SrIn5Pd2 (Immm)

SrIn5Pd2 was modelled from SrMg5Pd2 (Immm) by replacing Mg by In.

Structure relaxed by r2SCAN in a DFT program. Relaxed separately: the hybrid HSE06 and PBEsol.

Computing times, on virtual CPUs of a shared AMD EPYC server
Method | k-points | One run
r2SCAN | 9×9×9 | 2.5 min on 1 CPU
PBEsol | 9×9×9 | 92 s on 1 CPU
r2SCAN+D3(BJ) | 9×9×9 | 81 s on 1 CPU
HSE06 | 7×7×7 | 52 s on 8 CPUs
One run is the wall time to compute the 8-atom cell from scratch, at fixed geometry with those k-points, plus any analysis of its bands, orbitals and charges, which differs between methods.

HSE06 tends to make a metal's bands too wide and its moments too large, so a GGA is often nearer to measurement. The density of states is a broadened average over interpolated bands, and can be 20% or more from the value at the Fermi level itself.

The crystal is orthorhombic (Immm). Its primitive cell in JSON:
{"lattice_angstrom": [[-2.1833, 4.01, 5.3949], [2.1833, -4.01, 5.3949], [2.1833, 4.01, -5.3949]], "species": ["In", "In", "In", "In", "In", "Sr", "Pd", "Pd"], "fractional": [[0.5, 0.0, 0.5], [0.5421, 0.3475, 0.1947], [0.4579, 0.6525, 0.8053], [0.1528, 0.3475, 0.8053], [0.8472, 0.6525, 0.1947], [0.0, 0.0, 0.0], [0.2567, 0.7567, 0.5], [0.7433, 0.2433, 0.5]]}

Property | Method and value
Formation energy (eV/atom) | r2SCAN gives −0.559, HSE06 gives −0.593, PBEsol gives −0.490
Volume per atom (Å³) | r2SCAN gives 23.62, HSE06 gives 23.71, PBEsol gives 23.04
Bulk modulus (GPa) | PBEsol gives 67
Density of states within 0.4 eV of E_F (states/eV per atom) | r2SCAN gives 0.33, HSE06 gives 0.29, PBEsol gives 0.35
Shear modulus (GPa) | PBEsol gives 28
Debye temperature from elasticity (K) | PBEsol gives 222

It has no band gap in r2SCAN. It has none in HSE06 either. The machine-learned potential SevenNet-0 disagrees on the Debye temperature from elasticity, giving 135 K.

At 0 K, r2SCAN finds no imaginary vibration at the zone centre.